Relaxed structures: AgCu2PSe4

Films of AgCu2PSe4 with (100) faces were cut to different thicknesses. Each has the bulk's composition, and bare surfaces. Indices refer to the conventional cell of the ordered crystal (I-42m). The in-plane lattice was held at the bulk's, and all atoms relaxed.

AgCu2PSe4 (I-42m), relaxed in PBEsol (VASP):
{"group": "I-42m", "cell": {"a": 5.709, "c": 10.437}, "sites": [["Ag", "2a", 0, 0, 0], ["Cu", "4d", 0, 0.5, 0.25], ["P", "2b", 0, 0, 0.5], ["Se", "8i", 0.2256, 0.2256, 0.6313]]}

The (100) surface of AgCu2PSe4 (I-42m), 5.7 Å film, relaxed in r2SCAN (VASP):
16
Lattice="5.7868 0 0 0 10.3864 0 0 0 18.4298" pbc="T T F"
Se 1.581 1.182 6.403
Se 4.205 9.205 6.403
P 2.893 0 7.657
Cu 0.147 1.912 8.049
Cu 5.639 8.474 8.049
Ag 2.893 5.193 8.433
Se 3.94 1.446 9.151
Se 1.847 8.941 9.151
Se 1.046 3.748 9.279
Se 4.741 6.639 9.279
Ag 0 0 9.996
Cu 3.041 3.281 10.38
Cu 2.746 7.105 10.38
P 0 5.193 10.772
Se 4.475 4.012 12.027
Se 1.312 6.375 12.027

The (100) surface of AgCu2PSe4 (I-42m), 5.7 Å film, relaxed in PBEsol (VASP):
16
Lattice="5.7089 0 0 0 10.4372 0 0 0 18.4298" pbc="T T F"
Se 1.546 1.179 6.463
Se 4.163 9.258 6.463
P 2.854 0 7.74
Cu 0.12 1.867 8.113
Cu 5.589 8.57 8.113
Ag 2.854 5.219 8.377
Se 1.018 3.778 9.166
Se 4.691 6.659 9.166
Se 3.872 1.441 9.263
Se 1.836 8.997 9.263
Ag 0 0 10.052
Cu 2.974 3.351 10.317
Cu 2.735 7.086 10.317
P 0 5.219 10.69
Se 4.4 4.04 11.967
Se 1.309 6.398 11.967

The (100) surface of AgCu2PSe4 (I-42m), 8.6 Å film, relaxed in r2SCAN (VASP):
24
Lattice="5.7868 0 0 0 10.3864 0 0 0 21.2843" pbc="T T F"
Se 1.672 1.253 6.356
Se 4.114 9.133 6.356
P 2.893 0 7.644
Cu 0.204 1.793 7.994
Cu 5.583 8.593 7.994
Ag 2.893 5.193 8.681
Se 4.054 1.344 9.097
Se 1.733 9.042 9.097
Se 1.082 3.684 9.281
Se 4.705 6.702 9.281
Ag 0 0 10.642
Cu 2.893 2.831 10.642
P 0 5.193 10.642
Cu 2.893 7.555 10.642
Se 4.705 3.684 12.003
Se 1.082 6.702 12.003
Se 1.733 1.344 12.187
Se 4.054 9.042 12.187
Ag 2.893 5.193 12.603
Cu 5.583 1.793 13.291
Cu 0.204 8.593 13.291
P 2.893 0 13.64
Se 4.114 1.253 14.928
Se 1.672 9.133 14.928

The (100) surface of AgCu2PSe4 (I-42m), 8.6 Å film, relaxed in PBEsol (VASP):
24
Lattice="5.7089 0 0 0 10.4372 0 0 0 21.2843" pbc="T T F"
Se 1.638 1.257 6.421
Se 4.071 9.181 6.421
P 2.854 0 7.721
Cu 0.215 1.704 8.101
Cu 5.494 8.733 8.101
Ag 2.854 5.219 8.818
Se 3.984 1.362 9.194
Se 1.725 9.075 9.194
Se 1.043 3.687 9.255
Se 4.665 6.75 9.255
Ag 0 0 10.642
Cu 2.854 2.956 10.642
P 0 5.219 10.642
Cu 2.854 7.481 10.642
Se 4.665 3.687 12.029
Se 1.043 6.75 12.029
Se 1.725 1.362 12.09
Se 3.984 9.075 12.09
Ag 2.854 5.219 12.466
Cu 5.494 1.704 13.183
Cu 0.215 8.733 13.183
P 2.854 0 13.564
Se 4.071 1.257 14.863
Se 1.638 9.181 14.863

The (100) surface of AgCu2PSe4 (I-42m), 11.4 Å film, relaxed in r2SCAN (VASP):
32
Lattice="5.7868 0 0 0 10.3864 0 0 0 24.1388" pbc="T T F"
Se 1.611 1.208 6.318
Se 4.175 9.178 6.318
P 2.893 0 7.579
Cu 0.205 1.786 8
Cu 5.582 8.6 8
Ag 2.893 5.193 8.84
Se 3.981 1.43 9.016
Se 1.806 8.957 9.016
Se 1.014 3.702 9.329
Se 4.773 6.684 9.329
Ag 0 0 10.262
Cu 2.798 2.762 10.657
P 0 5.193 10.741
Cu 2.989 7.625 10.657
Se 4.416 3.899 12.003
Se 1.371 6.488 12.003
Se 1.522 1.294 12.136
Se 4.264 9.092 12.136
P 2.893 0 13.398
Cu 5.691 2.431 13.482
Cu 0.096 7.955 13.482
Ag 2.893 5.193 13.877
Se 3.907 1.491 14.81
Se 1.88 8.895 14.81
Se 1.088 3.764 15.123
Se 4.699 6.623 15.123
Ag 0 0 15.299
Cu 3.098 3.407 16.138
Cu 2.689 6.98 16.138
P 0 5.193 16.56
Se 4.505 3.985 17.821
Se 1.282 6.402 17.821

The (100) surface of AgCu2PSe4 (I-42m), 11.4 Å film, relaxed in PBEsol (VASP):
32
Lattice="5.7089 0 0 0 10.4372 0 0 0 24.1388" pbc="T T F"
Se 1.586 1.221 6.369
Se 4.123 9.216 6.369
P 2.854 0 7.648
Cu 0.211 1.747 8.07
Cu 5.498 8.69 8.07
Ag 2.854 5.219 9.02
Se 3.93 1.434 9.103
Se 1.779 9.004 9.103
Se 0.968 3.715 9.334
Se 4.741 6.722 9.334
Ag 0 0 10.307
Cu 2.739 2.821 10.663
Cu 2.97 7.616 10.663
P 0 5.219 10.784
Se 4.328 3.892 12.05
Se 1.381 6.545 12.05
Se 1.473 1.327 12.089
Se 4.236 9.11 12.089
P 2.854 0 13.355
Cu 5.593 2.397 13.476
Cu 0.116 8.04 13.476
Ag 2.854 5.219 13.831
Se 3.822 1.504 14.805
Se 1.886 8.933 14.805
Se 1.076 3.785 15.036
Se 4.633 6.652 15.036
Ag 0 0 15.119
Cu 3.066 3.471 16.069
Cu 2.643 6.966 16.069
P 0 5.219 16.49
Se 4.44 3.997 17.77
Se 1.269 6.44 17.77

The (100) surface of AgCu2PSe4 (I-42m), 14.3 Å film, relaxed in r2SCAN (VASP):
40
Lattice="5.7868 0 0 0 10.3864 0 0 0 26.9933" pbc="T T F"
Se 1.631 1.227 6.292
Se 4.156 9.159 6.292
P 2.893 0 7.559
Cu 0.202 1.804 7.957
Cu 5.585 8.583 7.957
Ag 2.893 5.193 8.747
Se 4.006 1.396 9.005
Se 1.781 8.99 9.005
Se 1.042 3.699 9.288
Se 4.745 6.688 9.288
Ag 0 0 10.34
Cu 2.791 2.702 10.632
Cu 2.996 7.684 10.632
P 0 5.193 10.679
Se 4.478 3.815 11.926
Se 1.309 6.571 11.926
Se 1.582 1.299 12.186
Se 4.205 9.087 12.186
P 2.893 0 13.497
Cu 0 2.518 13.497
Ag 2.893 5.193 13.497
Cu 0 7.869 13.497
Se 4.205 1.299 14.807
Se 1.582 9.087 14.807
Se 1.309 3.815 15.067
Se 4.478 6.571 15.067
P 0 5.193 16.315
Cu 2.996 2.702 16.361
Cu 2.791 7.684 16.361
Ag 0 0 16.653
Se 4.745 3.699 17.705
Se 1.042 6.688 17.705
Se 1.781 1.396 17.988
Se 4.006 8.99 17.988
Ag 2.893 5.193 18.246
Cu 5.585 1.804 19.036
Cu 0.202 8.583 19.036
P 2.893 0 19.434
Se 4.156 1.227 20.701
Se 1.631 9.159 20.701

The (100) surface of AgCu2PSe4 (I-42m), 14.3 Å film, relaxed in PBEsol (VASP):
40
Lattice="5.7089 0 0 0 10.4372 0 0 0 26.9933" pbc="T T F"
Se 1.603 1.243 6.388
Se 4.106 9.194 6.388
P 2.854 0 7.664
Cu 0.213 1.728 8.09
Cu 5.496 8.71 8.09
Ag 2.854 5.219 8.947
Se 3.945 1.398 9.135
Se 1.764 9.039 9.135
Se 0.991 3.713 9.302
Se 4.718 6.724 9.302
Ag 0 0 10.408
Cu 2.72 2.785 10.655
P 0 5.219 10.734
Cu 2.988 7.652 10.655
Se 4.392 3.817 11.982
Se 1.317 6.62 11.982
Se 1.544 1.322 12.172
Se 4.165 9.115 12.172
P 2.854 0 13.497
Cu 0 2.521 13.497
Ag 2.854 5.219 13.497
Cu 0 7.917 13.497
Se 4.165 1.322 14.821
Se 1.544 9.115 14.821
Se 1.317 3.817 15.011
Se 4.392 6.62 15.011
Cu 2.988 2.785 16.338
P 0 5.219 16.26
Cu 2.72 7.652 16.338
Ag 0 0 16.585
Se 4.718 3.713 17.691
Se 0.991 6.724 17.691
Se 1.764 1.398 17.859
Se 3.945 9.039 17.859
Ag 2.854 5.219 18.047
Cu 5.496 1.728 18.903
Cu 0.213 8.71 18.903
P 2.854 0 19.329
Se 4.106 1.243 20.606
Se 1.603 9.194 20.606
